Relaxed structures: B6As

In B6As, one B atom in 24 (next to 6 B) was replaced by C, Si or Ge. All runs used one cell of 28 atoms, in which the atoms and the lattice relaxed.

C substituting for B (next to 6 B) in B6As (R-3m), 1 in 24, relaxed in PBE (GPAW) (doubtful):
28
Lattice="-3.0813 -5.3112 -0.0563 3.0813 -5.3112 -0.0563 0 3.6241 7.9508" pbc="T T T"
B 0 -9.039 0.229
B -1.712 -6.136 0.308
B 1.712 -6.136 0.308
As 0 -7.103 0.709
C 0 -1.143 1.321
B -2.138 -4.739 1.383
B 2.138 -4.739 1.383
B -0.958 -4.042 2.496
B 0.958 -4.042 2.496
B 0 -2.397 2.459
As 0 -7.024 3.148
B 0 -5.072 3.578
B -1.381 -2.678 3.574
B 1.381 -2.678 3.574
B -1.383 -4.273 4.242
B 1.383 -4.273 4.242
B 0 -1.87 4.232
As 0 0.069 4.682
B 0 -4.557 5.328
B -0.95 -2.928 5.33
B 0.95 -2.928 5.33
B 0 -5.921 6.448
B -2.139 -2.253 6.481
B 2.139 -2.253 6.481
As 0 0.038 7.178
B -1.704 -0.918 7.59
B 1.704 -0.918 7.59
B 0 1.976 7.616

Si substituting for B (next to 6 B) in B6As (R-3m), 1 in 24, relaxed in PBE (GPAW):
28
Lattice="-3.0851 -5.4193 0.0838 3.0851 -5.4193 0.0838 0 3.4878 8.0587" pbc="T T T"
B -1.65 -6.171 0.346
B 1.65 -6.171 0.346
B 0 -9.178 0.462
As 0 -7.203 0.858
B -2.051 -4.757 1.453
B 2.051 -4.757 1.453
Si 0 -1.117 1.663
B -0.94 -4.243 2.714
B 0.94 -4.243 2.714
B 0 -2.72 2.809
As 0 -7.309 3.405
B 0 -5.332 3.807
B -1.408 -2.915 3.829
B 1.408 -2.915 3.829
B -1.393 -4.531 4.47
B 1.393 -4.531 4.47
B 0 -2.122 4.496
As 0 -0.121 4.782
B 0 -4.839 5.57
B -0.957 -3.166 5.564
B 0.957 -3.166 5.564
B 0 -6.207 6.749
B -2.132 -2.451 6.684
B 2.132 -2.451 6.684
As 0 -0.069 7.267
B 0 1.916 7.664
B -1.678 -1.068 7.758
B 1.678 -1.068 7.758

Ge substituting for B (next to 6 B) in B6As (R-3m), 1 in 24, relaxed in PBE (GPAW):
28
Lattice="-3.0893 -5.4328 0.1025 3.0893 -5.4328 0.1025 0 3.4692 8.095" pbc="T T T"
B -1.64 -6.181 0.339
B 1.64 -6.181 0.339
B 0 -9.195 0.491
As 0 -7.213 0.856
B -2.019 -4.739 1.453
B 2.019 -4.739 1.453
Ge 0 -1.118 1.736
B -0.938 -4.266 2.753
B 0.938 -4.266 2.753
B 0 -2.768 2.883
As 0 -7.35 3.448
B 0 -5.369 3.85
B -1.416 -2.944 3.882
B 1.416 -2.944 3.882
B -1.395 -4.566 4.515
B 1.395 -4.566 4.515
B 0 -2.155 4.552
As 0 -0.143 4.834
B 0 -4.873 5.618
B -0.96 -3.2 5.612
B 0.96 -3.2 5.612
B -2.137 -2.481 6.725
B 2.137 -2.481 6.725
B 0 -6.242 6.805
As 0 -0.087 7.299
B 0 1.903 7.678
B -1.68 -1.093 7.797
B 1.68 -1.093 7.797
